Relaxed structures: BaPbTi2O6

In BaPbTi2O6, a fraction x of the Pb atoms was replaced by Ca. Every composition used one cell of 20 atoms with 2 of these sites, and the atoms and the lattice relaxed.

BaPbTi2O6 (Pmm2), relaxed in r2SCAN+rVV10:
{"group": "Pmm2", "cell": {"a": 3.929, "b": 5.638, "c": 5.685}, "sites": [["Ba", "1b", 0, 0.5, 0.5016], ["O", "1a", 0, 0, 0.4713], ["O", "1b", 0, 0.5, 0.9882], ["O", "2h", 0.5, 0.2485, 0.7324], ["O", "2h", 0.5, 0.2511, 0.2298], ["Pb", "1a", 0, 0, 0.0394], ["Ti", "1c", 0.5, 0, 0.5247], ["Ti", "1d", 0.5, 0.5, 0.0103]]}

BaPbTi2O6 (Pmm2), relaxed in HISS:
{"group": "Pmm2", "cell": {"a": 3.907, "b": 5.628, "c": 5.691}, "sites": [["Ba", "1b", 0, 0.5, 0.5028], ["O", "1a", 0, 0, 0.4693], ["O", "1b", 0, 0.5, 0.9873], ["O", "2h", 0.5, 0.2471, 0.7299], ["O", "2h", 0.5, 0.2531, 0.2273], ["Pb", "1a", 0, 0, 0.0458], ["Ti", "1c", 0.5, 0, 0.5284], ["Ti", "1d", 0.5, 0.5, 0.0119]]}

Ba2CaPbTi4O12 (Fmm2), unstable to distortion according to a learned potential, relaxed in PBEsol:
{"group": "Fmm2", "cell": {"a": 7.8, "b": 11.174, "c": 11.279}, "sites": [["Ba", "8c", 0, 0.2498, 0.7492], ["Ca", "4a", 0, 0, 0.9749], ["O", "4a", 0, 0, 0.2661], ["O", "4a", 0, 0, 0.7628], ["O", "8c", 0, 0.2488, 0.5061], ["O", "16e", 0.2438, 0.1236, 0.8857], ["O", "16e", 0.2449, 0.1239, 0.1325], ["Pb", "4a", 0, 0, 0.4833], ["Ti", "8b", 0.25, 0.25, 0.4953], ["Ti", "8d", 0.2496, 0, 0.7396]]}

Ba2CaPbTi4O12 (Fmm2), unstable to distortion according to a learned potential, relaxed in r2SCAN:
{"group": "Fmm2", "cell": {"a": 7.823, "b": 11.257, "c": 11.383}, "sites": [["Ba", "8c", 0, 0.2496, 0.7491], ["Ca", "4a", 0, 0, 0.9751], ["O", "4a", 0, 0, 0.267], ["O", "4a", 0, 0, 0.7632], ["O", "8c", 0, 0.249, 0.5063], ["O", "16e", 0.2443, 0.1242, 0.8868], ["O", "16e", 0.2443, 0.1229, 0.1329], ["Pb", "4a", 0, 0, 0.4805], ["Ti", "8b", 0.25, 0.25, 0.4944], ["Ti", "8d", 0.2493, 0, 0.738]]}

Ba2CaPbTi4O12 (Fmm2), unstable to distortion according to a learned potential, relaxed in r2SCAN+rVV10:
{"group": "Fmm2", "cell": {"a": 7.816, "b": 11.202, "c": 11.297}, "sites": [["Ba", "8c", 0, 0.2496, 0.7495], ["Ca", "4a", 0, 0, 0.9782], ["O", "4a", 0, 0, 0.2657], ["O", "4a", 0, 0, 0.7629], ["O", "8c", 0, 0.2494, 0.5057], ["O", "16e", 0.2445, 0.1232, 0.1319], ["O", "16e", 0.2448, 0.1237, 0.8858], ["Pb", "4a", 0, 0, 0.4827], ["Ti", "8b", 0.25, 0.25, 0.4952], ["Ti", "8d", 0.2494, 0, 0.7397]]}

Ba2CaPbTi4O12 (Fmm2), unstable to distortion according to a learned potential, relaxed in HISS:
{"group": "Fmm2", "cell": {"a": 7.778, "b": 11.17, "c": 11.289}, "sites": [["Ba", "8c", 0, 0.2495, 0.7492], ["Ca", "4a", 0, 0, 0.9769], ["O", "4a", 0, 0, 0.266], ["O", "4a", 0, 0, 0.7631], ["O", "8c", 0, 0.2499, 0.506], ["O", "16e", 0.2448, 0.1227, 0.1329], ["O", "16e", 0.2457, 0.1247, 0.8866], ["Pb", "4a", 0, 0, 0.4796], ["Ti", "8b", 0.25, 0.25, 0.4947], ["Ti", "8d", 0.249, 0, 0.7383]]}

BaCaTi2O6 (Pmm2), relaxed in r2SCAN+rVV10:
{"group": "Pmm2", "cell": {"a": 3.887, "b": 5.566, "c": 5.609}, "sites": [["Ba", "1d", 0.5, 0.5, 0.5002], ["Ca", "1c", 0.5, 0, 0.038], ["O", "1c", 0.5, 0, 0.4717], ["O", "1d", 0.5, 0.5, 0.9892], ["O", "2g", 0, 0.2443, 0.2276], ["O", "2g", 0, 0.2443, 0.7402], ["Ti", "1a", 0, 0, 0.5164], ["Ti", "1b", 0, 0.5, 0.0085]]}

BaCaTi2O6 (Pmm2), relaxed in HISS:
{"group": "Pmm2", "cell": {"a": 3.871, "b": 5.544, "c": 5.594}, "sites": [["Ba", "1d", 0.5, 0.5, 0.5003], ["Ca", "1c", 0.5, 0, 0.0396], ["O", "1c", 0.5, 0, 0.4731], ["O", "1d", 0.5, 0.5, 0.989], ["O", "2g", 0, 0.2436, 0.7387], ["O", "2g", 0, 0.2459, 0.2268], ["Ti", "1a", 0, 0, 0.5178], ["Ti", "1b", 0, 0.5, 0.009]]}
